Computed properties of ScAuHg (P4/mmm)

This crystal was modelled from ScAuAg (P4/mmm) by replacing Ag by Hg.

The geometry is from r2SCAN (VASP, 450 eV cutoff) under symmetry constraints. Single-point runs followed with the hybrid HSE06 (VASP). Values from PBEsol (VASP) and the machine-learned potential PET-OMAD-S follow a separate relaxation.

Computing times, on virtual CPUs of a shared AMD EPYC server
Method | k-points | One run
r2SCAN (VASP) | 10×10×4 | not given
r2SCAN (GPAW) | 10×10×4 | 2.4 min on 8 CPUs
PBEsol (VASP) | 10×10×4 | not given
LAK (VASP) | 10×10×4 | not given
TM (VASP) | 10×10×4 | not given
HSE06 (VASP) | 10×10×4 | not given
HSE12s (VASP) | 10×10×4 | not given
PET-OMAD-S | n/a | under 1 s on 1 CPU
One run is the wall time to compute the 6-atom cell from scratch, at fixed geometry with those k-points, plus any analysis of its bands, orbitals and charges, which differs between methods. HSE06 (VASP) takes its exact exchange from every second k-point along each axis.

HSE06 tends to make a metal's bands too wide and its moments too large, so a GGA is often nearer to measurement. The density of states is a broadened average over interpolated bands, and can be 20% or more from the value at the Fermi level itself.

data_ScAuHg
_symmetry_space_group_name_H-M 'P4/mmm'
_symmetry_Int_Tables_number 123
_cell_length_a 3.63
_cell_length_b 3.63
_cell_length_c 9.016
_cell_angle_alpha 90
_cell_angle_beta 90
_cell_angle_gamma 90
loop_
_atom_site_label
_atom_site_fract_x
_atom_site_fract_y
_atom_site_fract_z
Sc1 0 0 0
Sc2 0.5 0.5 0.5
Hg1 0 0 0.3275
Au1 0.5 0.5 0.1597

At 0 K, PBEsol finds no imaginary vibration at the zone centre.

Property | Method and value
Formation energy (eV/atom) | r2SCAN gives −0.583, PBEsol gives −0.607, PET-OMAD-S gives −0.620
Volume per atom (Å³) | r2SCAN gives 19.80, PBEsol gives 19.17, PET-OMAD-S gives 19.06
Bulk modulus (GPa) | r2SCAN gives 102, PBEsol gives 108, PET-OMAD-S gives 102
Density of states at E_F (states/eV per atom) | r2SCAN gives 0.46, HSE06 gives 0.34, PBEsol gives 0.48
Shear modulus (GPa) | r2SCAN gives 29, PBEsol gives 33, PET-OMAD-S gives 32
Highest phonon at Γ (cm⁻¹) | PBEsol gives 234, PET-OMAD-S gives 231

It has no band gap in r2SCAN, and the states at the Fermi level are mainly Sc d. It has none in HSE06 or HSE12s either. LAK in the program VASP disagrees on the formation energy, giving −0.328 eV/atom.